Relaxed structures: MgAl2O4

In MgAl2O4, one Al atom in 12 was replaced by V, Mo or Ru. All runs used one cell of 42 atoms, in which the atoms and the lattice relaxed.

V substituting for Al in MgAl2O4 (Cmcm), 1 in 12, spin-polarized, relaxed in HSE06:
42
Lattice="4.1772 4.596 0.008 -4.1772 4.596 0.008 0 0.0163 9.3941" pbc="T T T"
O 1.392 4.588 0.013
V -2.785 3.387 0.71
Al 0.014 3.356 0.682
Al 2.771 3.356 0.682
O -1.34 2.077 1.044
O 1.392 2.106 1.027
O -0.052 6.673 1.052
Mg -0.01 1.047 2.377
O -0.007 4.15 2.354
O 2.792 4.15 2.354
O -2.785 4.206 2.436
Mg -1.382 5.643 2.385
Mg 1.392 5.606 2.351
O -1.394 2.129 3.674
O 1.392 2.135 3.675
O 0.002 6.725 3.682
Al 0 3.373 4.021
Al 2.784 3.373 4.021
Al -2.785 3.363 4.053
O -1.387 4.607 4.719
O 1.392 4.608 4.697
O 4.172 4.607 4.719
Al -2.785 5.847 5.395
Al -0.001 5.842 5.394
Al 2.786 5.842 5.394
O 0.001 2.489 5.731
O -1.393 7.085 5.739
O 1.392 7.084 5.742
Mg -1.386 3.593 7.049
Mg 1.392 3.591 7.042
O 0.004 5.049 7.043
O 2.781 5.049 7.043
O -2.785 5.048 7.055
Mg -0.006 8.189 7.057
O 1.392 7.047 8.337
O 0.002 2.495 8.354
O -1.394 7.091 8.362
Al -0.003 5.835 8.707
Al 2.788 5.835 8.707
Al -2.785 5.854 8.706
O -1.337 4.626 9.362
O 4.122 4.626 9.362

V substituting for Al in MgAl2O4 (Cmcm), 1 in 12, spin-polarized, relaxed in PBEsol:
42
Lattice="4.1921 4.6092 0.0072 -4.1921 4.6092 0.0072 0 0.0148 9.4151" pbc="T T T"
O 1.397 4.606 0.013
V -2.795 3.398 0.71
Al 0.01 3.37 0.684
Al 2.785 3.37 0.684
O -1.35 2.086 1.047
O 1.397 2.108 1.035
O -0.047 6.695 1.054
Mg 1.397 5.634 2.343
Mg -0.008 1.05 2.379
O -2.795 4.209 2.434
O -0.006 4.165 2.359
O 2.801 4.165 2.359
Mg -1.389 5.659 2.386
O -1.398 2.13 3.677
O 1.397 2.134 3.679
O 0.001 6.739 3.685
Al 0.001 3.382 4.028
Al 2.794 3.382 4.028
Al -2.795 3.368 4.062
O -1.394 4.618 4.727
O 1.397 4.619 4.709
O 4.189 4.618 4.727
Al -2.795 5.861 5.408
Al -0.001 5.856 5.405
Al 2.796 5.856 5.405
O 0 2.498 5.746
O -1.397 7.107 5.754
O 1.397 7.105 5.757
Mg -1.392 3.599 7.066
Mg 1.397 3.595 7.062
O -2.795 5.06 7.072
O 0.004 5.061 7.059
O 2.791 5.061 7.059
Mg -0.006 8.209 7.073
O 1.397 7.074 8.35
O 0.002 2.503 8.372
O -1.4 7.112 8.38
Al -2.795 5.859 8.733
Al -0.001 5.853 8.724
Al 2.796 5.853 8.724
O -1.34 4.637 9.387
O 4.134 4.637 9.387

V substituting for Al in MgAl2O4 (Cmcm), 1 in 12, spin-polarized, relaxed in r2SCAN:
42
Lattice="4.1814 4.6018 0.0076 -4.1814 4.6018 0.0076 0 0.0154 9.408" pbc="T T T"
O 1.394 4.595 0.013
V -2.788 3.393 0.715
Al 0.012 3.362 0.683
Al 2.775 3.362 0.683
O -1.341 2.078 1.047
O 1.394 2.109 1.03
O -0.053 6.68 1.054
Mg 1.394 5.619 2.348
Mg -0.009 1.052 2.381
O -2.788 4.212 2.443
O -0.008 4.157 2.357
O 2.795 4.157 2.357
Mg -1.384 5.654 2.389
O -1.395 2.132 3.678
O 1.394 2.137 3.679
O 0.001 6.734 3.686
Al 0.001 3.378 4.025
Al 2.787 3.378 4.025
Al -2.788 3.365 4.061
O -1.389 4.612 4.725
O 1.394 4.614 4.703
O 4.176 4.612 4.725
Al -0.001 5.848 5.402
Al 2.789 5.848 5.402
Al -2.788 5.853 5.404
O 0 2.491 5.74
O -1.394 7.093 5.748
O 1.394 7.091 5.751
Mg -1.388 3.593 7.062
Mg 1.394 3.59 7.053
O -2.788 5.053 7.065
O 0.004 5.053 7.052
O 2.783 5.053 7.052
Mg -0.006 8.195 7.069
O 1.394 7.054 8.344
O 0.002 2.497 8.366
O -1.396 7.098 8.374
Al -0.002 5.842 8.717
Al 2.79 5.842 8.717
Al -2.788 5.857 8.72
O -1.336 4.633 9.373
O 4.123 4.633 9.373

Mo substituting for Al in MgAl2O4 (Cmcm), 1 in 12, spin-polarized, relaxed in HSE06:
42
Lattice="4.2001 4.6193 0.019 -4.2001 4.6193 0.019 0 0.0386 9.4333" pbc="T T T"
O 1.4 4.599 0.019
Mo -2.8 3.398 0.72
Al 0.03 3.372 0.687
Al 2.77 3.372 0.687
O 1.4 2.116 1.022
O -1.299 2.05 1.054
O -0.101 6.669 1.073
Mg -0.014 1.067 2.414
O -0.012 4.166 2.373
O 2.812 4.166 2.373
Mg 1.4 5.606 2.431
Mg -1.386 5.686 2.433
O -2.8 4.308 2.55
O -1.403 2.157 3.701
O 1.4 2.171 3.708
O 0.003 6.777 3.72
Al -2.8 3.4 4.097
Al -0.001 3.401 4.051
Al 2.802 3.401 4.051
O 1.4 4.654 4.708
O -1.383 4.644 4.779
O 4.183 4.644 4.779
Al -2.8 5.897 5.435
Al -0.003 5.888 5.429
Al 2.803 5.888 5.429
O 0.001 2.515 5.759
O -1.401 7.134 5.778
O 1.4 7.133 5.778
Mg -1.387 3.638 7.063
Mg 1.4 3.634 7.078
O -2.8 5.091 7.099
O 0.009 5.088 7.071
O 2.791 5.088 7.071
Mg -0.013 8.257 7.082
O 0.002 2.529 8.384
O -1.402 7.148 8.403
O 1.4 7.054 8.352
Al -2.8 5.927 8.738
Al -0.009 5.873 8.738
Al 2.809 5.873 8.738
O -1.303 4.682 9.379
O 4.103 4.682 9.379

Mo substituting for Al in MgAl2O4 (Cmcm), 1 in 12, spin-polarized, relaxed in PBEsol:
42
Lattice="4.2148 4.6331 0.0177 -4.2148 4.6331 0.0177 0 0.0362 9.4535" pbc="T T T"
O 1.405 4.618 0.018
Mo -2.81 3.411 0.717
Al 0.027 3.385 0.691
Al 2.783 3.385 0.691
O 1.405 2.119 1.031
O -1.311 2.055 1.056
O -0.094 6.689 1.074
Mg -0.012 1.067 2.417
O -0.011 4.182 2.377
O 2.821 4.182 2.377
Mg 1.405 5.635 2.421
Mg -1.393 5.701 2.434
O -2.81 4.315 2.549
O -1.407 2.158 3.704
O 1.405 2.171 3.712
O 0.002 6.791 3.722
Al -2.81 3.405 4.103
Al -0.001 3.411 4.057
Al 2.811 3.411 4.057
O 1.405 4.664 4.72
O -1.389 4.655 4.787
O 4.199 4.655 4.787
Al -2.81 5.911 5.446
Al -0.002 5.902 5.44
Al 2.812 5.902 5.44
O 0.001 2.524 5.774
O -1.406 7.157 5.792
O 1.405 7.155 5.791
Mg -1.393 3.644 7.078
Mg 1.405 3.638 7.093
O -2.81 5.103 7.115
O 0.009 5.1 7.086
O 2.801 5.1 7.086
Mg -0.012 8.277 7.096
O 0.002 2.537 8.403
O 1.405 7.081 8.361
O -1.406 7.17 8.42
Al -2.81 5.934 8.763
Al -0.006 5.891 8.754
Al 2.816 5.891 8.754
O -1.307 4.694 9.402
O 4.117 4.694 9.402

Mo substituting for Al in MgAl2O4 (Cmcm), 1 in 12, spin-polarized, relaxed in r2SCAN:
42
Lattice="4.2057 4.6256 0.0189 -4.2057 4.6256 0.0189 0 0.0385 9.4486" pbc="T T T"
O 1.402 4.606 0.019
Mo -2.804 3.403 0.726
Al 0.03 3.378 0.689
Al 2.773 3.378 0.689
O 1.402 2.119 1.025
O -1.297 2.049 1.056
O -0.105 6.675 1.075
Mg -0.013 1.072 2.419
O -0.012 4.174 2.376
O 2.816 4.174 2.376
Mg 1.402 5.619 2.433
Mg -1.389 5.697 2.438
O -2.804 4.318 2.561
O -1.405 2.161 3.707
O 1.402 2.175 3.713
O 0.003 6.787 3.725
Al -2.804 3.404 4.106
Al -0.001 3.407 4.056
Al 2.805 3.407 4.056
O 1.402 4.66 4.715
O -1.385 4.65 4.787
O 4.189 4.65 4.787
Al -2.804 5.904 5.445
Al -0.003 5.895 5.439
Al 2.807 5.895 5.439
O 0.001 2.518 5.768
O -1.403 7.143 5.787
O 1.402 7.141 5.788
Mg -1.389 3.639 7.077
Mg 1.402 3.635 7.088
O -2.804 5.096 7.11
O 0.01 5.093 7.081
O 2.794 5.093 7.081
Mg -0.013 8.265 7.096
O 0.002 2.531 8.397
O 1.402 7.062 8.361
O -1.404 7.156 8.416
Al -0.008 5.88 8.749
Al 2.811 5.88 8.749
Al -2.804 5.932 8.752
O -1.301 4.688 9.39
O 4.105 4.688 9.39

Ru substituting for Al in MgAl2O4 (Cmcm), 1 in 12, spin-polarized, relaxed in HSE06:
42
Lattice="4.1895 4.6029 0.0138 -4.1895 4.6029 0.0138 0 0.0281 9.3996" pbc="T T T"
O 1.397 4.6 0.018
Ru -2.793 3.386 0.692
Al 0.017 3.365 0.687
Al 2.776 3.365 0.687
O -1.32 2.061 1.046
O 1.397 2.109 1.028
O -0.076 6.664 1.06
Mg 1.397 5.626 2.336
Mg -0.011 1.052 2.392
O -0.005 4.157 2.363
O 2.798 4.157 2.363
Mg -1.385 5.655 2.406
O -2.793 4.253 2.48
O -1.398 2.141 3.678
O 1.397 2.147 3.688
O 0.001 6.744 3.692
Al 0.003 3.384 4.029
Al 2.79 3.384 4.029
Al -2.793 3.369 4.062
O -1.389 4.618 4.743
O 1.397 4.622 4.708
O 4.182 4.618 4.743
Al -2.793 5.865 5.412
Al 0 5.856 5.4
Al 2.793 5.856 5.4
O -0.001 2.497 5.738
O -1.396 7.1 5.752
O 1.397 7.099 5.752
Mg -1.383 3.613 7.032
Mg -0.013 8.216 7.045
Mg 1.397 3.602 7.061
O -2.793 5.06 7.077
O 0.008 5.066 7.05
O 2.785 5.066 7.05
O 1.397 7.061 8.331
O 0.003 2.508 8.36
O -1.399 7.11 8.374
Al -2.793 5.864 8.733
Al -0.008 5.85 8.711
Al 2.801 5.85 8.711
O -1.303 4.654 9.378
O 4.096 4.654 9.378

Ru substituting for Al in MgAl2O4 (Cmcm), 1 in 12, spin-polarized, relaxed in PBEsol:
42
Lattice="4.2052 4.6164 0.0134 -4.2052 4.6164 0.0134 0 0.0273 9.4218" pbc="T T T"
O 1.402 4.619 0.018
Ru -2.803 3.4 0.689
Al 0.014 3.378 0.69
Al 2.79 3.378 0.69
O -1.329 2.069 1.048
O 1.402 2.112 1.037
O -0.073 6.686 1.062
Mg 1.402 5.654 2.331
Mg -0.01 1.054 2.394
O -0.004 4.173 2.369
O 2.808 4.173 2.369
Mg -1.392 5.671 2.408
O -2.803 4.261 2.482
O -1.402 2.142 3.682
O 1.402 2.147 3.694
O 0 6.758 3.695
Al 0.004 3.393 4.037
Al 2.799 3.393 4.037
Al -2.803 3.374 4.071
O 1.402 4.633 4.721
O -1.396 4.629 4.753
O 4.199 4.629 4.753
Al -2.803 5.879 5.427
Al 0 5.87 5.412
Al 2.803 5.87 5.412
O -0.002 2.506 5.754
O -1.4 7.123 5.767
O 1.402 7.12 5.767
Mg -1.389 3.62 7.048
Mg 1.402 3.606 7.083
O -2.803 5.072 7.096
O 0.008 5.078 7.067
O 2.795 5.078 7.067
Mg -0.013 8.237 7.061
O 1.402 7.089 8.34
O 0.003 2.517 8.379
O -1.405 7.133 8.392
Al -0.006 5.87 8.728
Al 2.809 5.87 8.728
Al -2.803 5.869 8.762
O -1.302 4.669 9.407
O 4.106 4.669 9.407

Ru substituting for Al in MgAl2O4 (Cmcm), 1 in 12, spin-polarized, relaxed in r2SCAN:
42
Lattice="4.1956 4.6095 0.0139 -4.1956 4.6095 0.0139 0 0.0283 9.4149" pbc="T T T"
O 1.399 4.608 0.019
Ru -2.797 3.393 0.699
Al 0.017 3.372 0.688
Al 2.78 3.372 0.688
O -1.317 2.06 1.048
O 1.399 2.113 1.03
O -0.082 6.67 1.062
Mg 1.399 5.64 2.335
Mg -0.011 1.058 2.397
O -0.006 4.165 2.367
O 2.803 4.165 2.367
Mg -1.388 5.667 2.411
O -2.797 4.265 2.494
O -1.4 2.145 3.684
O 1.399 2.151 3.693
O 0.001 6.754 3.698
Al 0.003 3.39 4.034
Al 2.794 3.39 4.034
Al -2.797 3.372 4.072
O 1.399 4.629 4.716
O -1.391 4.625 4.752
O 4.188 4.625 4.752
Al -2.797 5.872 5.423
Al 0 5.863 5.41
Al 2.797 5.863 5.41
O -0.001 2.5 5.748
O -1.398 7.11 5.762
O 1.399 7.108 5.762
Mg -1.385 3.616 7.045
Mg 1.399 3.603 7.072
O -2.797 5.066 7.089
O 0.009 5.072 7.061
O 2.788 5.072 7.061
Mg -0.014 8.225 7.059
O 1.399 7.068 8.338
O 0.003 2.511 8.372
O -1.401 7.12 8.386
Al -2.797 5.869 8.748
Al -0.007 5.859 8.721
Al 2.804 5.859 8.721
O -1.298 4.663 9.389
O 4.095 4.663 9.389
